Relaxed structures: RbF

In RbF, a fraction x of the F atoms was replaced by Br. Every composition used one cell of 8 atoms with 4 of these sites, and the atoms and the lattice relaxed.

RbF (Fm-3m), relaxed in PBEsol (Quantum ESPRESSO):
{"group": "Fm-3m", "cell": {"a": 5.609}, "sites": [["F", "4b", 0, 0, 0.5], ["Rb", "4a", 0, 0, 0]]}

RbF (Fm-3m), relaxed in revPBE (SIESTA):
{"group": "Fm-3m", "cell": {"a": 5.806}, "sites": [["F", "4b", 0, 0, 0.5], ["Rb", "4a", 0, 0, 0]]}

Rb4BrF3 (Pm-3m), unstable to distortion according to a learned potential, relaxed in PBE (VASP):
{"group": "Pm-3m", "cell": {"a": 6.239}, "sites": [["Br", "1b", 0.5, 0.5, 0.5], ["F", "3d", 0, 0, 0.5], ["Rb", "1a", 0, 0, 0], ["Rb", "3c", 0, 0.5, 0.5]]}

Rb4BrF3 (Pm-3m), unstable to distortion according to a learned potential, relaxed in revPBE (SIESTA):
{"group": "Pm-3m", "cell": {"a": 6.264}, "sites": [["Br", "1b", 0.5, 0.5, 0.5], ["F", "3d", 0, 0, 0.5], ["Rb", "1a", 0, 0, 0], ["Rb", "3c", 0, 0.5, 0.5]]}

Rb2BrF (P4/mmm), relaxed in PBEsol (Quantum ESPRESSO):
{"group": "P4/mmm", "cell": {"a": 4.547, "c": 6.436}, "sites": [["Br", "1b", 0, 0, 0.5], ["F", "1c", 0.5, 0.5, 0], ["Rb", "1a", 0, 0, 0], ["Rb", "1d", 0.5, 0.5, 0.5]]}

Rb2BrF (P4/mmm), relaxed in PBE (VASP):
{"group": "P4/mmm", "cell": {"a": 4.648, "c": 6.574}, "sites": [["Br", "1b", 0, 0, 0.5], ["F", "1c", 0.5, 0.5, 0], ["Rb", "1a", 0, 0, 0], ["Rb", "1d", 0.5, 0.5, 0.5]]}

Rb2BrF (P4/mmm), relaxed in revPBE (SIESTA):
{"group": "P4/mmm", "cell": {"a": 4.666, "c": 6.594}, "sites": [["Br", "1b", 0, 0, 0.5], ["F", "1c", 0.5, 0.5, 0], ["Rb", "1a", 0, 0, 0], ["Rb", "1d", 0.5, 0.5, 0.5]]}

Rb4Br3F (Pm-3m), unstable to distortion according to a learned potential, relaxed in PBE (VASP):
{"group": "Pm-3m", "cell": {"a": 6.823}, "sites": [["Br", "3c", 0, 0.5, 0.5], ["F", "1a", 0, 0, 0], ["Rb", "1b", 0.5, 0.5, 0.5], ["Rb", "3d", 0, 0, 0.5]]}

Rb4Br3F (Pm-3m), unstable to distortion according to a learned potential, relaxed in revPBE (SIESTA):
{"group": "Pm-3m", "cell": {"a": 6.855}, "sites": [["Br", "3c", 0, 0.5, 0.5], ["F", "1a", 0, 0, 0], ["Rb", "1b", 0.5, 0.5, 0.5], ["Rb", "3d", 0, 0, 0.5]]}

RbBr (Fm-3m), relaxed in revPBE (SIESTA):
{"group": "Fm-3m", "cell": {"a": 7.087}, "sites": [["Br", "4b", 0, 0, 0.5], ["Rb", "4a", 0, 0, 0]]}
